ZrW2S6 (C2/m)

This crystal was modelled from ZrTe2S6 (C2/m) by replacing Te by W.

Our DFT code relaxed the cell in r2SCAN+D3(BJ), with our DFT code's soft PAW datasets, plane waves to 500 eV, Gaussian smearing of 0.1 eV. A copy was also relaxed with the hybrid HSE06+D3(BJ) (our DFT code), rVV10 (our DFT code) and vdW-DF2 (VASP).

Computing times, on virtual CPUs of a shared AMD EPYC server
Method | k-points | One run
r2SCAN+D3(BJ) (our DFT code) | 9×9×9 | 2.5 min on 1 CPU
rVV10 (our DFT code) | 9×9×9 | 1.9 min on 1 CPU
vdW-DF2 (VASP) | 9×9×9 | not given
r2SCAN+SOC (our DFT code) | 9×9×9 | 1.7 min on 4 CPUs
HSE06+D3(BJ) (our DFT code) | 9×9×9 | 45 s on 16 CPUs
One run is the wall time to compute the 9-atom cell from scratch, at fixed geometry with those k-points, plus any analysis of its bands, orbitals and charges, which differs between methods.

The formation energy's elemental references include the S8 molecule. HSE06+D3(BJ) (our DFT code): In tests on layered crystals, this functional made a layer's own lattice about 1% too small, and put the layers about 3% too close. HSE06+D3(BJ) tends to make a metal's bands too wide and its moments too large, so a GGA is often nearer to measurement. vdW-DF2 is the second nonlocal van der Waals functional, made for molecules. The density of states is a broadened average over interpolated bands, and can be 20% or more from the value at the Fermi level itself.

data_ZrW2S6
_symmetry_space_group_name_H-M 'C2/m'
_symmetry_Int_Tables_number 12
_cell_length_a 12.223
_cell_length_b 3.341
_cell_length_c 9.92
_cell_angle_alpha 90
_cell_angle_beta 118.65
_cell_angle_gamma 90
loop_
_atom_site_label
_atom_site_fract_x
_atom_site_fract_y
_atom_site_fract_z
S1 0.017 0 0.2687
S2 0.3411 0 0.4099
S3 0.6744 0 0.1007
Zr1 0 0 0
W1 0.313 0 0.631

Property | r2SCAN+D3(BJ) | HSE06+D3(BJ) | rVV10 | vdW-DF2
Formation energy (eV/atom) | −1.090 | −1.062 | −0.990 | −1.018
Volume per atom (Å³) | 19.75 | 18.48 | 20.36 | 22.07
Bulk modulus (GPa) | n/a | n/a | 45 | n/a
Density of states at E_F (states/eV per atom) | 0.28 | 0.21 | 0.30 | 0.33
Shear modulus (GPa) | n/a | n/a | 23 | n/a
Highest phonon at Γ (cm⁻¹) | 431 | n/a | 406 | n/a

It has no band gap in r2SCAN+D3(BJ), and the states at the Fermi level are mainly S p and W d. It has none in HSE06+D3(BJ) either.

At 0 K, r2SCAN+D3(BJ) finds no imaginary vibration at the zone centre.